Relaxed structures: MgCd3Hg3Te7

Biaxial strain was applied to MgCd3Hg3Te7 in the (0001) plane. Positive strain is tensile. Indices refer to the conventional cell of the ordered crystal (R3m). The atoms and the rest of the lattice relaxed, so that the only stress is the imposed one.

MgCd3Hg3Te7 (R3m), -1% biaxial strain in the (0001) plane, relaxed in PBEsol (VASP):
{"group": "R3m", "cell": {"a": 4.555, "c": 79.17}, "sites": [["Cd", "3a", 0, 0, 0.0001], ["Cd", "3a", 0, 0, 0.2857], ["Cd", "3a", 0, 0, 0.8569], ["Hg", "3a", 0, 0, 0.1423], ["Hg", "3a", 0, 0, 0.5712], ["Hg", "3a", 0, 0, 0.7144], ["Mg", "3a", 0, 0, 0.4287], ["Te", "3a", 0, 0, 0.1066], ["Te", "3a", 0, 0, 0.2502], ["Te", "3a", 0, 0, 0.3934], ["Te", "3a", 0, 0, 0.5356], ["Te", "3a", 0, 0, 0.6789], ["Te", "3a", 0, 0, 0.8213], ["Te", "3a", 0, 0, 0.9645]]}

MgCd3Hg3Te7 (R3m), +1% biaxial strain in the (0001) plane, relaxed in PBEsol (VASP):
{"group": "R3m", "cell": {"a": 4.647, "c": 77.844}, "sites": [["Cd", "3a", 0, 0, 0.1428], ["Cd", "3a", 0, 0, 0.7139], ["Cd", "3a", 0, 0, 0.9995], ["Hg", "3a", 0, 0, 0.2851], ["Hg", "3a", 0, 0, 0.4284], ["Hg", "3a", 0, 0, 0.8574], ["Mg", "3a", 0, 0, 0.5709], ["Te", "3a", 0, 0, 0.0358], ["Te", "3a", 0, 0, 0.179], ["Te", "3a", 0, 0, 0.3215], ["Te", "3a", 0, 0, 0.4647], ["Te", "3a", 0, 0, 0.6069], ["Te", "3a", 0, 0, 0.7501], ["Te", "3a", 0, 0, 0.8938]]}

MgCd3Hg3Te7 (R3m), +2% biaxial strain in the (0001) plane, relaxed in PBEsol (VASP):
{"group": "R3m", "cell": {"a": 4.693, "c": 77.206}, "sites": [["Cd", "3a", 0, 0, 0.1426], ["Cd", "3a", 0, 0, 0.7138], ["Cd", "3a", 0, 0, 0.9994], ["Hg", "3a", 0, 0, 0.2849], ["Hg", "3a", 0, 0, 0.4282], ["Hg", "3a", 0, 0, 0.8572], ["Mg", "3a", 0, 0, 0.5708], ["Te", "3a", 0, 0, 0.036], ["Te", "3a", 0, 0, 0.1792], ["Te", "3a", 0, 0, 0.3216], ["Te", "3a", 0, 0, 0.4649], ["Te", "3a", 0, 0, 0.607], ["Te", "3a", 0, 0, 0.7503], ["Te", "3a", 0, 0, 0.894]]}

MgCd3Hg3Te7 (R3m), +2% biaxial strain in the (0001) plane, other dimensions held, relaxed in PBEsol (VASP):
{"group": "R3m", "cell": {"a": 4.693, "c": 78.505}, "sites": [["Cd", "3a", 0, 0, 0.1428], ["Cd", "3a", 0, 0, 0.714], ["Cd", "3a", 0, 0, 0.9996], ["Hg", "3a", 0, 0, 0.2852], ["Hg", "3a", 0, 0, 0.4284], ["Hg", "3a", 0, 0, 0.8573], ["Mg", "3a", 0, 0, 0.571], ["Te", "3a", 0, 0, 0.0358], ["Te", "3a", 0, 0, 0.179], ["Te", "3a", 0, 0, 0.3215], ["Te", "3a", 0, 0, 0.4647], ["Te", "3a", 0, 0, 0.607], ["Te", "3a", 0, 0, 0.7501], ["Te", "3a", 0, 0, 0.8937]]}
